SnGe6S5Te2 (Imm2)

SnGe6S5Te2 was modelled from SnGe6Se5Te2 (Imm2; itself made from GeSe by substitution) by replacing Se by S.

r2SCAN: meta-GGA DFT (VASP), gave the structure
PBEsol: plane-wave DFT (VASP), relaxed for itself
PET-OMat-S: machine-learned potential, relaxed for itself

Computing times, on virtual CPUs of a shared Intel Xeon server
Method | k-points | One run
r2SCAN (VASP) | 6×6×6 | 2.6 min on 16 CPUs
PBEsol (VASP) | 6×6×6 | 4.2 min on 6 CPUs
HSE06 (VASP) | 4×4×4 | 64 min on 16 CPUs
PET-OMat-S | n/a | under 1 s on 1 CPU
One run is the wall time to compute the 14-atom cell from scratch, at fixed geometry with those k-points, plus any analysis of its bands, orbitals and charges, which differs between methods.

A machine-learned potential finds that this structure, once disturbed, distorts and gains at least 26 meV per atom. The formation energy's elemental references include the S8 molecule.

The crystal is orthorhombic (Imm2). Its primitive cell in extended XYZ format, in Å:
14
Lattice="-3.8496 0 0 0 5.7076 0 1.9248 -2.8538 -15.1999" pbc="T T T"
Ge -1.925 2.854 -15.139
Ge 0 0 -13.333
Ge -1.925 2.854 -11.219
Ge 0 0 -8.73
Ge -1.925 2.854 -6.85
Ge -1.925 2.854 -2.475
S 0 2.854 -8.414
S -1.925 0 -6.471
S 0 2.854 -4.062
S -1.925 0 -14.899
S 0 2.854 -12.795
Sn 0 0 -4.658
Te -1.925 0 -10.68
Te -1.925 0 -1.871

Sn has 4 S at 2.64 to 2.92 Å.

Formation energy (eV/atom): r2SCAN gives −0.117, PBEsol gives −0.194, PET-OMat-S gives −0.170
Volume per atom (Å³): r2SCAN gives 23.85, PBEsol gives 22.30, PET-OMat-S gives 24.20

It has no band gap in r2SCAN. GAM in the program VASP has no result, as it relaxes the crystal to another structure.

At 0 K, PET-OMat-S finds it unstable, with imaginary vibration at the zone centre (down to 122i cm⁻¹).